Relaxed structures from a DFT study of Al on Ce's site in CeO2 (Fm-3m)

They can include metastable forms and reference structures, such as a clean host or a free molecule. Learned potentials proposed many of the starting structures, and made any amorphous part.

A periodic cell (1 Al, 19 Ce and 40 O atoms, net moment 1 μB), relaxed in HSE06:
60
Lattice="-2.7188 5.4377 8.1565 8.1565 5.4377 2.7188 -8.1565 5.4377 -2.7188" pbc="T T T"
O -6.945 6.521 -1.534
O -4.15 6.87 -1.319
Ce -5.468 5.438 -0.021
Ce -2.716 8.184 -0.034
Ce -2.75 2.777 0.07
Al 0.281 10.635 0.233
O -1.109 9.799 1.163
O 1.294 3.917 1.337
O -4.106 4.043 1.31
O -6.788 6.872 1.273
O -1.333 6.983 1.309
O 3.956 4.137 1.358
O -1.383 4.276 1.378
O 1.437 6.681 1.355
O -4.089 6.774 1.442
O 1.456 9.378 1.439
O -3.974 9.486 1.354
Ce -0.046 2.72 2.722
Ce 2.712 5.41 2.729
Ce -2.74 5.488 2.729
Ce -5.439 8.171 2.718
Ce 0.016 8.185 2.681
Ce -2.693 10.937 2.67
O -1.403 6.759 3.991
O -1.391 9.476 3.982
O 1.407 4.136 4.079
O 3.961 6.752 4.054
O 1.286 6.859 4.097
O -6.869 9.449 4.052
O -4.122 9.584 4.059
O 1.335 9.586 4.111
O -1.339 12.179 4.145
O -4.062 12.302 4.06
O -1.346 4.038 4.17
O -4.117 6.863 4.239
O 6.548 7.103 4.305
O -9.654 9.724 4.317
Ce 2.686 8.14 5.424
Ce -2.672 8.213 5.373
Ce -5.447 10.852 5.424
Ce -0.003 10.909 5.422
Ce -0.042 5.471 5.454
Ce -2.755 13.608 5.456
O -1.256 7.027 6.597
O 4.073 9.585 6.695
O 1.343 12.17 6.731
O 1.378 6.717 6.826
O -4.072 9.297 6.8
O 1.357 9.444 6.821
O -6.777 9.589 6.77
O -1.368 9.675 6.762
O -4.089 12.053 6.786
O -1.373 12.39 6.818
O -3.478 6.33 7.228
Ce -0.061 8.121 8.146
Ce 2.675 10.779 8.106
Ce -2.712 10.882 8.15
Ce 0.009 13.61 8.158
O 3.827 9.246 9.281
O 1.594 12.276 9.487

A periodic cell (1 Al, 19 Ce and 40 O atoms, charge -1), relaxed in HSE06:
60
Lattice="-2.7188 5.4377 8.1565 8.1565 5.4377 2.7188 -8.1565 5.4377 -2.7188" pbc="T T T"
O -7.113 6.552 -1.505
O -4.217 6.829 -1.302
Ce -2.761 2.731 0.006
Ce -5.486 5.368 -0.009
Ce -0.008 5.401 0.017
Ce -2.72 8.154 -0.018
O -1.211 9.841 1.233
O -4.118 4.01 1.318
O -6.769 6.821 1.287
O -1.348 6.975 1.347
O 1.339 3.905 1.392
O 4.026 4.119 1.426
O -1.387 4.207 1.359
O 1.363 6.615 1.389
O -4.003 9.444 1.41
O -4.073 6.733 1.456
O 1.559 9.241 1.568
Ce -2.725 5.436 2.737
Ce 2.716 5.409 2.748
Ce 0.04 8.147 2.721
Ce -0.001 2.727 2.779
Ce -5.421 8.117 2.751
Ce -2.743 10.858 2.784
Al 7.676 5.885 3.216
O -1.395 6.715 4.029
O -9.402 9.397 3.997
O -1.374 9.443 4.05
O -1.349 4.022 4.064
O 1.398 4.085 4.114
O 4.009 6.726 4.09
O 1.329 6.827 4.105
O -6.753 9.442 4.101
O -4.074 9.516 4.092
O -4.031 12.233 4.091
O -4.102 6.799 4.245
O 1.338 9.547 4.179
O -1.318 12.171 4.173
O 6.643 6.976 4.255
Ce -5.422 10.816 5.447
Ce -0.014 5.397 5.482
Ce -2.662 8.087 5.481
Ce 2.721 8.123 5.467
Ce 0.002 10.854 5.471
Ce -2.69 13.584 5.489
O -1.157 6.939 6.626
O 4.09 9.54 6.735
O 1.346 12.166 6.75
O 1.444 6.716 6.843
O -4.066 9.338 6.803
O -1.361 9.549 6.817
O -6.739 9.562 6.789
O -4.125 12.059 6.834
O 1.367 9.431 6.874
O -1.392 12.209 6.857
O -3.919 6.551 7.133
Ce -0.034 8.093 8.138
Ce -0.017 13.578 8.146
Ce 2.739 10.787 8.22
O 3.895 9.244 9.341
O 1.429 12.264 9.507

A periodic cell (1 Al, 19 Ce and 40 O atoms, net moment 1 μB), relaxed in HSE06:
60
Lattice="-2.7188 5.4377 8.1565 8.1565 5.4377 2.7188 -8.1565 5.4377 -2.7188" pbc="T T T"
O -6.999 6.52 -1.631
O -4.184 6.835 -1.331
Ce -2.783 8.102 -0.063
Ce -2.701 2.706 0.033
Ce -5.487 5.371 -0.029
O -0.933 9.984 0.743
O -6.796 6.828 1.235
O 1.309 3.89 1.328
O -4.096 4.012 1.336
O -1.354 7.019 1.338
O 3.995 4.12 1.393
O -1.372 4.263 1.366
O 1.385 6.594 1.377
O -4.1 6.731 1.4
O -3.913 9.45 1.387
O 1.584 9.211 1.6
Ce -0.037 2.688 2.706
Ce 2.731 5.389 2.732
Ce -2.736 5.462 2.723
Ce -5.441 8.148 2.714
Ce 0.072 8.087 2.743
Ce -2.775 10.974 2.758
O -1.39 9.465 3.828
O -1.389 6.716 4.043
O -1.319 4 4.145
O 1.445 4.103 4.078
O 3.967 6.727 4.078
O 1.307 6.835 4.107
O -4.111 6.871 4.145
O -6.887 9.439 4.067
O -4.145 9.585 4.088
O -4.052 12.307 4.077
O 1.333 9.557 4.189
O -9.685 9.815 4.221
O -1.359 12.17 4.195
O 6.558 7.068 4.325
Ce -2.716 8.14 5.425
Ce -5.457 10.836 5.439
Ce 0.013 10.905 5.43
Ce -0.023 5.434 5.464
Ce 2.708 8.175 5.466
Ce -2.732 13.635 5.491
O -1.262 6.952 6.679
O -1.365 9.651 6.714
O 1.356 12.176 6.733
O 1.402 6.723 6.817
O -4.058 9.363 6.809
O -6.733 9.57 6.778
O 4.106 9.599 6.78
O -4.117 12.081 6.794
O -3.817 6.599 6.928
O 1.378 9.456 6.864
O -1.386 12.413 6.862
Al -2.495 5.674 7.873
Ce -0.039 8.129 8.133
Ce -2.727 10.872 8.146
Ce 2.74 10.845 8.196
Ce 0.006 13.597 8.199
O 3.891 9.301 9.417
O 1.464 12.28 9.489

A periodic cell (20 Ce and 40 O atoms), relaxed in DD-RSH-CAM:
60
Lattice="-2.7188 5.4377 8.1565 8.1565 5.4377 2.7188 -8.1565 5.4377 -2.7188" pbc="T T T"
O -4.078 4.078 -1.359
O -6.797 6.797 -1.359
O -4.078 6.797 -1.359
Ce 0 0 0
Ce -2.719 2.719 0
Ce -5.438 5.438 0
Ce 0 5.438 0
Ce -2.719 8.156 0
O -4.078 4.078 1.359
O -1.359 4.078 1.359
O 1.359 4.078 1.359
O 4.078 4.078 1.359
O -6.797 6.797 1.359
O -4.078 6.797 1.359
O -1.359 6.797 1.359
O 1.359 6.797 1.359
O 4.078 6.797 1.359
O -4.078 9.516 1.359
O -1.359 9.516 1.359
O 1.359 9.516 1.359
Ce 0 2.719 2.719
Ce -2.719 5.438 2.719
Ce 2.719 5.438 2.719
Ce -5.438 8.157 2.719
Ce 0 8.156 2.719
Ce -2.719 10.875 2.719
O -1.359 4.078 4.078
O 1.359 4.078 4.078
O -4.078 6.797 4.078
O -1.359 6.797 4.078
O 1.359 6.797 4.078
O 4.078 6.797 4.078
O 6.797 6.797 4.078
O -9.516 9.516 4.078
O -6.797 9.516 4.078
O -4.078 9.516 4.078
O -1.359 9.516 4.078
O 1.359 9.516 4.078
O -4.078 12.235 4.078
O -1.359 12.235 4.078
Ce 0 5.438 5.438
Ce -2.719 8.156 5.438
Ce 2.719 8.156 5.438
Ce -5.438 10.875 5.438
Ce 0 10.875 5.438
Ce -2.719 13.594 5.438
O -4.078 6.797 6.797
O -1.359 6.797 6.797
O 1.359 6.797 6.797
O -4.078 9.516 6.797
O -1.359 9.516 6.797
O 1.359 9.516 6.797
O 4.078 9.516 6.797
O -4.078 12.235 6.797
O -1.359 12.235 6.797
O 1.359 12.235 6.797
Ce 0 8.156 8.156
Ce 2.719 10.875 8.157
Ce 0 13.594 8.156
O 4.078 9.516 9.516

A periodic cell (1 Al, 19 Ce and 40 O atoms, charge +3), relaxed in DD-RSH-CAM:
60
Lattice="-2.7188 5.4377 8.1565 8.1565 5.4377 2.7188 -8.1565 5.4377 -2.7188" pbc="T T T"
O -4.295 6.815 -1.358
O -4.052 4.079 -1.318
Ce -2.687 2.749 -0.105
Ce 0.001 5.454 0.027
Ce -2.717 8.156 0.045
Al 0.031 9.937 0.032
Ce -5.348 5.347 0.104
O 0.371 0.911 0.361
O -0.694 1.584 0.975
O -6.771 6.842 1.138
O 1.341 6.709 1.349
O 1.294 9.428 1.315
O -1.279 9.55 1.293
O 1.444 3.963 1.42
O -4.102 4.082 1.393
O -1.365 4.115 1.417
O -4.056 6.753 1.352
O 3.995 6.817 1.361
O -4.075 9.482 1.379
O -1.354 6.832 1.498
Ce 2.782 5.481 2.717
Ce -5.422 8.138 2.708
Ce -2.704 5.455 2.75
Ce 0.037 8.136 2.783
Ce -2.75 10.798 2.771
Ce -0.012 2.897 2.857
O -1.392 12.244 3.95
O -4.022 6.828 3.987
O -1.369 9.514 4.039
O -1.334 4.081 4.147
O 1.523 6.823 4.067
O 4.366 6.782 4.083
O -6.788 9.514 4.126
O -4.082 9.531 4.091
O 1.359 9.532 4.096
O -4.158 12.233 4.116
O 1.343 4.136 4.157
O -9.545 9.582 4.191
O -1.277 6.813 4.373
Ce -2.799 8.223 5.446
Ce -0.021 10.886 5.391
Ce -2.755 13.591 5.448
Ce 0.058 5.391 5.49
Ce 2.759 8.164 5.457
Ce -5.491 10.913 5.467
O -4.294 7.016 6.555
O 1.378 12.237 6.715
O 1.24 6.826 6.788
O 1.418 9.541 6.783
O -4.052 9.619 6.813
O -1.286 9.581 6.759
O -1.384 12.28 6.753
O 4.111 9.53 6.853
O -4.169 12.263 6.863
O -1.742 7.07 7.486
Ce 0.172 8.37 8.146
Ce 0.011 13.561 8.143
Ce 2.793 10.941 8.153
O 1.485 9.563 9.514
O 4.23 9.505 9.625

A periodic cell (1 Al, 19 Ce and 40 O atoms, charge +2, net moment 1 μB), relaxed in DD-RSH-CAM:
60
Lattice="-2.7188 5.4377 8.1565 8.1565 5.4377 2.7188 -8.1565 5.4377 -2.7188" pbc="T T T"
O -4.278 6.809 -1.356
O -4.049 4.07 -1.324
Ce -2.653 2.715 -0.004
Ce 0.012 5.448 0.023
Al 0.065 9.961 0.029
Ce -5.34 5.337 0.09
Ce -2.707 8.188 0.057
O -6.799 6.788 1.063
O -1.229 9.53 1.265
O 1.327 9.478 1.334
O 1.41 3.926 1.367
O -4.068 4.102 1.412
O -1.341 4.175 1.367
O 1.367 6.733 1.396
O -4.061 6.789 1.362
O -4.028 9.528 1.377
O -1.353 6.846 1.473
Ce 2.749 5.484 2.735
Ce -5.423 8.169 2.688
Ce -2.672 10.953 2.679
Ce -0.124 2.795 2.775
Ce -2.703 5.487 2.759
Ce 0.011 8.149 2.786
O -4.049 6.835 4.011
O 4.064 6.81 4.049
O -1.379 9.57 3.996
O -1.326 4.097 4.104
O 1.365 4.102 4.131
O 1.38 6.775 4.094
O -4.125 9.53 4.093
O 1.377 9.493 4.12
O -6.81 9.552 4.105
O -4.099 12.245 4.08
O -9.558 9.453 4.181
O -1.36 12.268 4.176
O -1.329 6.83 4.306
O 6.701 6.976 4.256
Ce 0.087 5.387 5.418
Ce -2.83 8.293 5.373
Ce -0.019 10.893 5.413
Ce 2.746 8.151 5.459
Ce -5.481 10.902 5.462
Ce -2.746 13.595 5.474
O -4.185 7.038 6.635
O -1.302 9.485 6.738
O 1.371 12.283 6.679
O 1.302 6.853 6.787
O 1.419 9.582 6.827
O -4.049 9.659 6.801
O -1.37 12.192 6.848
O -4.158 12.317 6.838
O 4.119 9.539 6.866
O -1.424 6.745 7.222
Ce 0.195 8.383 8.151
Ce 2.84 10.966 8.199
Ce 0.037 13.553 8.159
O -1.946 6.316 8.322
O 1.479 9.557 9.529
O 1.344 12.225 9.492
O 4.225 9.596 9.621

A periodic cell (1 Al, 19 Ce and 40 O atoms, charge +1), relaxed in DD-RSH-CAM:
60
Lattice="-2.7188 5.4377 8.1565 8.1565 5.4377 2.7188 -8.1565 5.4377 -2.7188" pbc="T T T"
O -4.041 4.059 -1.324
O -4.275 6.789 -1.349
Ce -2.668 2.708 0.012
Ce 0.009 5.454 0.024
Ce -2.69 8.218 0.046
Ce -5.345 5.344 0.076
O -6.791 6.794 1.059
O 4.028 6.768 1.343
O 1.349 9.476 1.342
O -1.201 9.605 1.265
O 1.401 3.907 1.378
O -4.073 4.098 1.407
O -1.338 4.204 1.386
O 1.354 6.718 1.413
O -4.059 6.793 1.378
O -1.36 6.889 1.439
O -4.012 9.521 1.387
Ce 2.738 5.458 2.744
Ce -5.412 8.175 2.706
Ce -2.666 10.946 2.704
Ce -0.116 2.8 2.789
Ce -2.704 5.501 2.759
Ce 0.009 8.163 2.771
O -4.053 6.818 4.031
O -1.367 9.557 4.019
O -1.338 4.096 4.123
O 1.372 4.101 4.144
O 1.367 6.787 4.113
O 4.048 6.797 4.053
O -6.812 9.527 4.112
O -4.126 9.516 4.111
O 1.378 9.503 4.123
O -4.066 12.244 4.082
O -1.342 6.823 4.21
O -9.532 9.468 4.176
O -1.34 12.26 4.204
O 6.666 7.01 4.3
Ce -2.804 8.225 5.436
Ce -0.014 10.874 5.434
Ce 0.044 5.415 5.471
Ce 2.739 8.144 5.467
Ce -5.456 10.884 5.454
Ce -2.735 13.609 5.486
O -4.244 7.025 6.64
O 1.375 12.25 6.688
O 1.365 6.808 6.805
O -1.332 9.53 6.768
O 1.364 9.513 6.829
O -4.048 9.638 6.823
O -4.153 12.322 6.825
O -1.403 6.789 6.903
O 4.09 9.533 6.87
O -1.372 12.22 6.867
Ce 0.088 8.245 8.125
O -1.82 6.398 8.221
Ce 2.791 10.929 8.2
Ce 0.029 13.558 8.168
Al -2.584 15.557 8.179
O 1.462 9.52 9.524
O 4.247 9.62 9.625

A periodic cell (1 Al, 19 Ce and 40 O atoms, net moment 1 μB), relaxed in DD-RSH-CAM:
60
Lattice="-2.7188 5.4377 8.1565 8.1565 5.4377 2.7188 -8.1565 5.4377 -2.7188" pbc="T T T"
O -6.934 6.489 -1.535
O -4.16 6.915 -1.3
Ce -5.47 5.443 -0.024
Ce -2.722 8.183 -0.041
Ce -2.758 2.779 0.062
Al 0.302 10.609 0.264
O -1.108 9.825 1.186
O 1.282 3.879 1.331
O -4.123 3.997 1.288
O -6.781 6.916 1.255
O -1.333 7.028 1.296
O 3.954 4.189 1.363
O -1.385 4.322 1.378
O 1.424 6.651 1.361
O -3.959 9.442 1.359
O 1.453 9.352 1.441
O -4.098 6.731 1.457
Ce -0.051 2.72 2.727
Ce 2.709 5.413 2.732
Ce -2.746 5.481 2.725
Ce -5.435 8.17 2.718
Ce 0.011 8.176 2.686
Ce -2.69 10.94 2.66
O -1.401 6.712 3.98
O 3.957 6.708 4.049
O -6.873 9.414 4.041
O -1.404 9.436 3.969
O -4.045 12.344 4.043
O 1.427 4.174 4.079
O 1.277 6.903 4.112
O -4.135 9.618 4.056
O 1.333 9.63 4.113
O -1.334 12.132 4.148
O -1.328 3.991 4.184
O -4.118 6.893 4.266
O 6.523 7.147 4.336
O -9.636 9.764 4.33
Ce 2.693 8.144 5.417
Ce -2.652 8.223 5.356
Ce -5.444 10.852 5.414
Ce 0.005 10.916 5.42
Ce -2.755 13.594 5.445
Ce -0.051 5.48 5.467
O -1.215 7.074 6.576
O 4.076 9.622 6.681
O 1.346 12.143 6.713
O 1.397 6.682 6.831
O -4.055 9.236 6.807
O 1.37 9.413 6.836
O -6.776 9.638 6.756
O -1.362 9.722 6.761
O -4.088 12 6.777
O -1.378 12.438 6.823
O -3.544 6.254 7.296
Ce -0.059 8.121 8.149
Ce 2.663 10.773 8.097
Ce -2.712 10.886 8.152
Ce 0.011 13.619 8.15
O 3.808 9.201 9.254
O 1.591 12.325 9.462

A periodic cell (1 Al, 19 Ce and 40 O atoms, charge -1), relaxed in DD-RSH-CAM:
60
Lattice="-2.7188 5.4377 8.1565 8.1565 5.4377 2.7188 -8.1565 5.4377 -2.7188" pbc="T T T"
O -7.124 6.511 -1.49
O -4.231 6.886 -1.28
Ce -2.769 2.735 -0.011
Ce -5.487 5.364 -0.008
Ce -0.007 5.408 0.014
Ce -2.729 8.154 -0.016
O -1.228 9.876 1.244
O -4.139 3.953 1.3
O -6.753 6.872 1.277
O -1.335 7.028 1.34
O 1.335 3.854 1.379
O 4.026 4.181 1.439
O -1.399 4.256 1.354
O 1.365 6.568 1.391
O -3.994 9.387 1.423
O -4.076 6.679 1.469
O 1.581 9.197 1.591
Ce -2.728 5.425 2.734
Ce 0.04 8.137 2.734
Ce 0.012 2.717 2.777
Ce 2.712 5.411 2.752
Ce -5.417 8.112 2.753
Ce -2.745 10.852 2.777
Al 7.661 5.897 3.228
O -1.398 6.642 4.034
O -9.4 9.448 3.996
O -1.391 9.374 4.04
O -1.343 3.954 4.067
O 1.407 4.132 4.109
O 4.004 6.671 4.09
O 1.32 6.883 4.11
O -6.758 9.391 4.097
O -4.085 9.573 4.092
O -4.016 12.291 4.076
O 6.645 7.012 4.244
O 1.331 9.601 4.197
O -1.312 12.103 4.167
O -4.115 6.853 4.262
Ce -5.412 10.818 5.435
Ce -0.02 5.391 5.49
Ce -2.658 8.085 5.478
Ce 2.718 8.122 5.47
Ce -0.001 10.854 5.479
Ce -2.675 13.588 5.485
O -1.14 6.993 6.618
O 4.092 9.591 6.721
O 1.342 12.119 6.738
O 1.454 6.662 6.84
O -4.057 9.287 6.804
O -6.73 9.62 6.78
O -1.356 9.609 6.813
O -4.125 12.012 6.835
O 1.38 9.383 6.902
O -1.401 12.273 6.864
O -3.926 6.511 7.136
Ce -0.026 8.102 8.143
Ce -0.016 13.594 8.132
Ce 2.749 10.791 8.226
O 3.877 9.197 9.316
O 1.443 12.318 9.488

A periodic cell (1 Al, 19 Ce and 40 O atoms, net moment 1 μB), relaxed in DD-RSH-CAM:
60
Lattice="-2.7188 5.4377 8.1565 8.1565 5.4377 2.7188 -8.1565 5.4377 -2.7188" pbc="T T T"
O -6.979 6.49 -1.624
O -4.185 6.884 -1.321
Ce -2.797 8.098 -0.073
Ce -2.715 2.725 0.031
Ce -5.496 5.376 -0.036
O -0.869 10.059 0.803
O -6.795 6.875 1.23
O 1.293 3.847 1.329
O -4.113 3.97 1.315
O -1.35 7.079 1.327
O 3.98 4.169 1.399
O -1.384 4.316 1.367
O 1.381 6.556 1.381
O -4.1 6.696 1.41
O -3.889 9.417 1.393
O 1.613 9.17 1.622
Ce -0.044 2.691 2.716
Ce 2.724 5.397 2.738
Ce -2.745 5.468 2.717
Ce -5.44 8.145 2.714
Ce 0.058 8.097 2.75
Ce -2.775 10.978 2.764
O -1.416 9.421 3.839
O -1.402 6.671 4.05
O 1.462 4.15 4.089
O 3.96 6.686 4.074
O 1.284 6.883 4.115
O -6.9 9.395 4.058
O -4.16 9.617 4.083
O -4.038 12.338 4.06
O -1.301 3.957 4.156
O -4.117 6.907 4.152
O 1.328 9.609 4.192
O -9.686 9.829 4.21
O -1.353 12.116 4.196
O 6.541 7.114 4.335
Ce -2.726 8.129 5.427
Ce -5.454 10.836 5.427
Ce 0.013 10.901 5.441
Ce -0.021 5.431 5.465
Ce 2.7 8.169 5.453
Ce -2.728 13.627 5.486
O -1.269 6.967 6.694
O 4.113 9.637 6.747
O -1.359 9.672 6.727
O 1.36 12.132 6.72
O 1.399 6.679 6.819
O -4.052 9.313 6.811
O -6.729 9.626 6.765
O -4.12 12.029 6.795
O -3.813 6.553 6.907
O 1.395 9.404 6.877
O -1.387 12.442 6.871
Al -2.454 5.702 7.847
Ce -0.036 8.139 8.141
Ce -2.724 10.871 8.145
Ce 2.751 10.834 8.201
Ce 0.014 13.592 8.203
O 3.858 9.237 9.363
O 1.474 12.328 9.48

A periodic cell (20 Ce and 40 O atoms), relaxed in DD-RSH-CAM:
60
Lattice="-2.7188 5.4377 8.1565 8.1565 5.4377 2.7188 -8.1565 5.4377 -2.7188" pbc="T T T"
O -6.803 6.715 -1.367
O -4.084 6.873 -1.358
Ce -2.714 2.714 0.001
Ce -5.438 5.434 -0.002
Ce -2.719 8.15 -0.001
O -6.795 6.874 1.35
O -4.081 3.996 1.351
O 1.355 3.997 1.351
O -1.364 4.157 1.36
O 4.075 4.152 1.36
O -4.076 6.714 1.363
O 1.364 6.714 1.362
O -1.351 6.873 1.353
O -4.073 9.433 1.36
O 1.368 9.435 1.359
O -1.354 9.592 1.351
Ce -0.002 2.722 2.715
Ce -2.717 5.436 2.716
Ce 2.719 5.431 2.715
Ce -5.438 8.153 2.718
Ce 0.004 8.159 2.716
Ce -2.718 10.872 2.715
O -1.354 3.998 4.082
O 1.364 4.155 4.075
O -1.36 6.717 4.071
O 4.072 6.714 4.07
O -4.079 6.875 4.08
O 1.354 6.872 4.08
O 6.794 6.873 4.085
O -6.801 9.435 4.074
O -1.363 9.435 4.071
O -9.523 9.591 4.083
O -4.083 9.593 4.079
O 1.357 9.593 4.082
O -1.354 12.154 4.081
O -4.071 12.312 4.069
Ce 0 5.434 5.439
Ce -2.717 8.156 5.437
Ce 2.719 8.153 5.436
Ce -5.435 10.877 5.435
Ce 0.001 10.872 5.437
Ce -2.72 13.592 5.436
O -4.072 6.716 6.8
O 1.364 6.716 6.799
O -1.356 6.872 6.788
O -4.074 9.436 6.799
O 1.367 9.435 6.801
O -6.79 9.591 6.791
O -1.354 9.593 6.792
O 4.084 9.592 6.789
O -4.08 12.154 6.791
O 1.356 12.154 6.79
O -1.364 12.311 6.8
Ce -0.002 8.153 8.151
Ce -2.718 10.872 8.153
Ce 2.722 10.875 8.153
Ce 0.001 13.59 8.154
O 4.071 9.434 9.509
O 1.365 12.31 9.51
Ce 5.437 10.873 10.873

A periodic cell (1 Al, 19 Ce and 40 O atoms, atomic moments summing to 0.8 μB), relaxed in r2SCAN:
60
Lattice="-2.7188 5.4377 8.1565 8.1565 5.4377 2.7188 -8.1565 5.4377 -2.7188" pbc="T T T"
O -6.983 6.559 -1.537
O -4.139 6.831 -1.348
Ce -5.458 5.438 -0.026
Ce -2.709 8.19 -0.032
Ce -2.723 2.764 0.074
Al 0.261 10.654 0.211
O -1.133 9.783 1.133
O 1.316 3.98 1.349
O -4.087 4.076 1.336
O -6.783 6.836 1.289
O -1.341 6.933 1.328
O 3.979 4.104 1.361
O -1.362 4.227 1.371
O 1.429 6.736 1.356
O -4.077 6.8 1.406
O -4 9.508 1.357
O 1.406 9.458 1.381
Ce -0.035 2.712 2.714
Ce 2.714 5.416 2.73
Ce -2.729 5.479 2.723
Ce -5.438 8.168 2.718
Ce 0.025 8.183 2.676
Ce -2.698 10.929 2.684
O -1.383 6.796 4.014
O -1.362 9.512 3.99
O -1.365 4.067 4.144
O 1.38 4.097 4.081
O 1.311 6.817 4.079
O 3.988 6.78 4.055
O -6.859 9.482 4.061
O 1.35 9.55 4.086
O -4.098 9.551 4.06
O -1.348 12.217 4.146
O -4.09 12.269 4.078
O -4.099 6.835 4.213
O 6.58 7.053 4.286
O -9.688 9.708 4.293
Ce -0.053 5.456 5.446
Ce 2.691 8.142 5.427
Ce -2.67 8.207 5.384
Ce -5.445 10.851 5.428
Ce 0.004 10.915 5.427
Ce -2.751 13.614 5.463
O -1.324 6.955 6.652
O 4.075 9.559 6.712
O 1.34 6.748 6.817
O -4.075 9.347 6.791
O -6.783 9.544 6.791
O 1.341 9.472 6.801
O -1.364 9.619 6.763
O -4.09 12.1 6.798
O 1.357 12.205 6.762
O -1.362 12.34 6.822
O -3.501 6.36 7.21
Ce -0.066 8.127 8.146
Ce 2.696 10.79 8.126
Ce -2.714 10.883 8.149
Ce 0.013 13.606 8.169
O 3.858 9.29 9.305
O 1.563 12.25 9.508
